Relaxed structures: TeSeF

In TeSeF, one Se atom in 12 was replaced by As or Bi. All runs used one cell of 36 atoms, in which the atoms and the lattice relaxed.

TeSeF (P-1), relaxed in r2SCAN+D3(BJ):
{"group": "P-1", "cell": {"a": 3.738, "b": 6.055, "c": 6.737, "alpha": 111.77, "beta": 91.7, "gamma": 107.27}, "sites": [["F", "2i", 0.4668, 0.0777, 0.738], ["Se", "2i", 0.2493, 0.5271, 0.7742], ["Te", "2i", 0.0692, 0.1657, 0.2545]]}

TeSeF (P-1), relaxed in HSE06+D3(BJ):
{"group": "P-1", "cell": {"a": 3.661, "b": 5.994, "c": 6.559, "alpha": 111.25, "beta": 91.41, "gamma": 107.2}, "sites": [["F", "2i", 0.4931, 0.0906, 0.743], ["Se", "2i", 0.2607, 0.5377, 0.7793], ["Te", "2i", 0.0732, 0.1542, 0.249]]}

As substituting for Se in TeSeF (P-1), 1 in 12, relaxed in rVV10:
36
Lattice="5.6454 2.5234 -6.501 -7.5841 -3.0044 -6.1396 -1.7428 8.9221 6.029" pbc="T T T"
Te 1.884 2.814 -8.085
F -0.068 1.371 -8.025
Te -1.896 2.907 -8.017
F -3.798 1.37 -7.937
Se -3.776 4.77 -7.947
Se -5.706 -0.996 -7.666
Se 1.95 6.255 -5.169
Se -1.801 6.324 -5.102
Se -0.011 0.543 -4.918
Se -3.755 0.604 -4.831
Te 1.88 2.381 -4.837
Te -5.642 2.524 -4.781
Te -1.869 2.49 -4.771
F 0.08 3.885 -4.84
F -3.657 3.955 -4.782
Te -3.691 8.248 -4.807
F 3.86 3.808 -4.687
F -5.587 -1.782 -4.418
F 1.851 10.216 -2.173
Te 1.918 5.832 -1.876
F 0.213 4.389 -1.826
F -7.696 4.578 -1.843
F -3.738 4.565 -1.776
Te -1.865 6.027 -1.826
Te -5.534 6.086 -1.765
Se 0.102 7.807 -1.785
As -3.67 8.028 -1.779
Te 0.011 0.15 -1.616
Se -1.866 2.135 -1.496
Se -5.647 2.232 -1.481
Se 2.01 9.39 1.06
Se 0.062 3.667 1.325
F 0.16 7.004 1.314
F -3.582 7.103 1.307
Te -1.82 5.601 1.394
Te -5.574 5.659 1.454

As substituting for Se in TeSeF (P-1), 1 in 12, relaxed in HSE06+D3(BJ):
36
Lattice="5.4621 2.5229 -6.1586 -7.5316 -3.0399 -5.9984 -1.5639 8.8282 5.7819" pbc="T T T"
F -0.417 0.705 -10.181
F -3.725 1.3 -7.69
Te -1.854 2.825 -7.675
Te 1.839 2.751 -7.686
Se -3.698 4.628 -7.673
F -0.044 1.381 -7.537
Se -5.648 -1.14 -7.361
Se -1.812 6.342 -4.991
Se 1.846 6.252 -4.969
Se -3.784 0.586 -4.693
Se -0.109 0.555 -4.658
Te -5.487 2.455 -4.685
F -3.884 3.848 -4.684
Te -1.805 2.433 -4.575
Te 1.868 2.392 -4.599
F -0.249 3.834 -4.586
Te -3.537 8.166 -4.578
F 3.395 3.82 -4.483
F 1.888 10.113 -2.093
F -7.445 4.502 -2.013
F -3.568 4.51 -1.805
Te 1.99 5.76 -1.776
Te -5.302 5.919 -1.794
Te -1.702 5.932 -1.771
F 0.372 4.377 -1.746
Se 0.195 7.667 -1.711
As -3.506 7.847 -1.724
Te 0.076 0.103 -1.54
Se -1.774 2.023 -1.398
Se -5.496 2.108 -1.446
Se 2.023 9.37 1.047
F -3.671 7 1.123
Te -5.299 5.603 1.248
F -0.057 6.927 1.223
Se 0.076 3.68 1.264
Te -1.633 5.553 1.303

Bi substituting for Se in TeSeF (P-1), 1 in 12, relaxed in rVV10:
36
Lattice="5.7029 2.5861 -6.5252 -7.6489 -2.9288 -6.0888 -1.8096 8.941 5.9278" pbc="T T T"
Te -1.977 -0.417 -10.737
Te 1.854 2.911 -8.103
F -0.231 1.259 -8.013
Te -1.919 3.254 -7.995
F -3.57 1.211 -7.899
Se -3.893 4.907 -7.917
Se -5.852 -1.077 -7.544
Bi -1.884 -0.464 -7.471
Se 1.937 6.387 -5.283
Se -1.895 6.541 -5.073
F 0.096 4.023 -4.872
Se -0.022 0.671 -4.836
Te 1.881 2.5 -4.79
Te -5.714 2.668 -4.823
F -3.646 4.097 -4.76
Se -3.765 0.744 -4.739
Te -1.9 2.673 -4.711
F 3.875 3.936 -4.672
F -5.546 -1.672 -4.37
F 1.58 10.281 -2.441
F -8.033 4.575 -2.143
Te 1.975 5.75 -1.973
F 0.409 4.272 -1.912
Te -1.845 5.97 -1.944
Se 0.189 7.658 -1.855
F -3.796 4.673 -1.818
Te -5.72 6.105 -1.77
Te -0.072 0.049 -1.692
Se -5.68 2.396 -1.474
Se -1.945 2.091 -1.44
F -3.627 7.24 0.776
F 0.225 7.027 1.148
Se 1.995 9.537 1.107
Te -1.853 5.617 1.186
Se 0.058 3.727 1.281
Te -5.67 5.764 1.364

Bi substituting for Se in TeSeF (P-1), 1 in 12, relaxed in r2SCAN+D3(BJ):
36
Lattice="5.7015 2.5037 -6.4552 -7.5306 -2.9624 -5.972 -1.9268 9.1363 5.9517" pbc="T T T"
Te -1.949 -0.491 -10.517
F -0.282 1.077 -7.982
Te 1.818 2.906 -7.988
Te -1.891 3.382 -7.796
F -3.407 1.028 -7.746
Se -3.87 4.892 -7.582
Se -5.87 -1.233 -7.381
Bi -1.799 -0.42 -7.359
Se 1.932 6.462 -5.169
F 0.313 3.936 -4.883
Se -1.898 6.684 -4.895
Se 0.063 0.651 -4.772
Te 1.827 2.453 -4.714
Te -5.712 2.663 -4.713
Se -5.609 6.751 -4.698
Se -3.621 0.748 -4.619
Te -1.913 2.644 -4.553
F 4.02 3.869 -4.505
F -3.418 4.041 -4.415
F -5.254 -1.704 -4.308
F 1.183 10.461 -2.242
F 0.456 4.327 -2.009
Te 1.917 5.734 -1.905
Te -1.913 6.058 -1.841
F -3.89 4.932 -1.664
Se 0.186 7.587 -1.728
Te -5.8 6.265 -1.56
Se -5.724 2.555 -1.472
Se -1.999 2.054 -1.366
F -3.529 7.285 0.913
Te -1.968 5.737 1.174
F 0.402 7.076 1.225
Se 0.001 3.848 1.259
Te -5.745 5.942 1.469
F -0.681 7.757 3.63
Te -2.053 9.106 4.204
